Relaxed structures: BaSnO3

One point defect at a time was put into BaSnO3: Sn vacancy; Ba vacancy; O interstitial. The perfect cell has 40 atoms. Its lattice was held, and the atoms relaxed.

A neutral Sn vacancy in BaSnO3 (Pm-3m), 40-atom cell, spin-polarized, relaxed in PBE (Quantum ESPRESSO):
{"group": "Pm-3m", "cell": {"a": 8.362}, "sites": [["Ba", "8g", 0.259, 0.259, 0.259], ["O", "6e", 0, 0, 0.2495], ["O", "6f", 0.2367, 0.5, 0.5], ["O", "12h", 0, 0.2469, 0.5], ["Sn", "1a", 0, 0, 0], ["Sn", "3c", 0, 0.5, 0.5], ["Sn", "3d", 0, 0, 0.5]]}

A neutral Ba vacancy in BaSnO3 (Pm-3m), 40-atom cell, relaxed in PBE (Quantum ESPRESSO):
{"group": "Pm-3m", "cell": {"a": 8.362}, "sites": [["Ba", "1b", 0.5, 0.5, 0.5], ["Ba", "3c", 0, 0.5, 0.5], ["Ba", "3d", 0, 0, 0.5], ["O", "12i", 0, 0.2602, 0.2602], ["O", "12j", 0.2513, 0.2513, 0.5], ["Sn", "8g", 0.2468, 0.2468, 0.2468]]}

A neutral O interstitial in BaSnO3 (Pm-3m), 40-atom cell, relaxed in PBE (Quantum ESPRESSO):
41
Lattice="8.3623 0 0 0 5.913 5.913 0 -5.913 5.913" pbc="T T T"
Sn 2.151 0.034 2.894
O 4.227 0.01 2.871
Sn 6.316 0.035 2.895
O 0.058 0.073 2.933
Ba 0.111 2.927 2.983
O 2.15 -1.428 4.375
O 6.31 -1.444 4.37
O 2.187 1.517 4.378
O 6.277 1.52 4.381
O 0.097 -3.181 5.593
Sn 6.347 -3.012 5.761
Sn 2.14 -2.933 5.841
Ba 0.111 0.122 5.788
Ba 4.189 0.065 5.826
O 0.055 2.958 5.819
O 4.251 -2.865 5.909
Sn 2.144 3.001 5.861
O 4.224 3.03 5.89
Sn 6.318 3.006 5.866
O 7.112 -1.692 7.082
O 2.15 -4.399 7.346
O 6.31 -4.404 7.33
O 2.014 -1.449 7.324
O 2.114 1.52 7.321
O 2.093 4.474 7.334
O 6.377 4.478 7.338
O 6.339 1.544 7.351
O 5.786 -1.231 7.543
Ba 4.189 -2.947 8.839
Sn 2.119 0.041 8.815
O 4.17 0.045 8.819
Ba 0.078 3.018 8.78
Ba 4.197 3.003 8.806
O 0.022 0.149 8.922
Sn 6.305 0.137 8.911
O 2.114 -1.453 10.294
O 6.339 -1.423 10.317
O 2.287 1.511 10.285
O 6.104 1.518 10.292
Ba 0.078 0.006 11.791
Ba 4.197 0.032 11.777
